Na2CuSbS4 (I-42m)

Na2CuSbS4 was built from Ag2CuSbS4 (I-42m) by replacing Ag by Na.

Method
r2SCAN: meta-GGA DFT (VASP), gave the structure
HSE06: hybrid DFT (VASP), at the r2SCAN geometry
PBEsol: plane-wave DFT (VASP), relaxed for itself

Computing times, on virtual CPUs of a shared AMD EPYC server
Method | k-points | One run
r2SCAN (VASP) | 7×7×7 | not given
r2SCAN (GPAW) | 7×7×7 | 8.1 min on 6 CPUs
PBEsol (VASP) | 7×7×7 | not given
rMS-RPBEl (VASP) | 7×7×7 | not given
HSE06 (VASP) | 6×6×6 | not given
HSE12 (VASP) | 4×4×4 | not given
One run is the wall time to compute the 8-atom cell from scratch, at fixed geometry with those k-points, plus any analysis of its bands, orbitals and charges, which differs between methods. HSE06 (VASP) takes its exact exchange from every second k-point along each axis.

Spin-orbit coupling is left out of the properties listed below, though the crystal holds Sb. The formation energy's elemental references include the S8 molecule.

Structure
The crystal is tetragonal (I-42m). Its primitive cell in extended XYZ format, in Å:
8
Lattice="0 -5.4688 0 -5.4688 0 0 2.7344 -2.7344 -6.4917" pbc="T T T"
S -1.387 -4.082 -5.149
S -1.347 -1.347 -1.343
S 1.387 -6.856 -5.149
S -4.122 -4.122 -1.343
Cu 0 0 0
Na 0 -2.734 -3.246
Na -2.734 -5.469 -3.246
Sb -2.734 -2.734 0

Na has 4 S at 2.71 Å; Cu has 4 S at 2.33 Å; Sb has 4 S at 2.38 Å.

Stability
At 0 K, the machine-learned potential PET-MAD-S 1.6 finds no imaginary vibration in a supercell of 64 atoms.

Properties
Band gap (eV): r2SCAN gives 0.95, HSE06 gives 1.79, PBEsol gives 0.58
Formation energy (eV/atom): r2SCAN gives −0.669, PBEsol gives −0.526
Volume per atom (Å³): r2SCAN gives 24.27, PBEsol gives 24.00
Harmonic-mean electron mass (m_e): r2SCAN gives 0.289, PBEsol gives 0.211

In r2SCAN the gap is nearly direct; the valence edge is mainly Cu d and S p.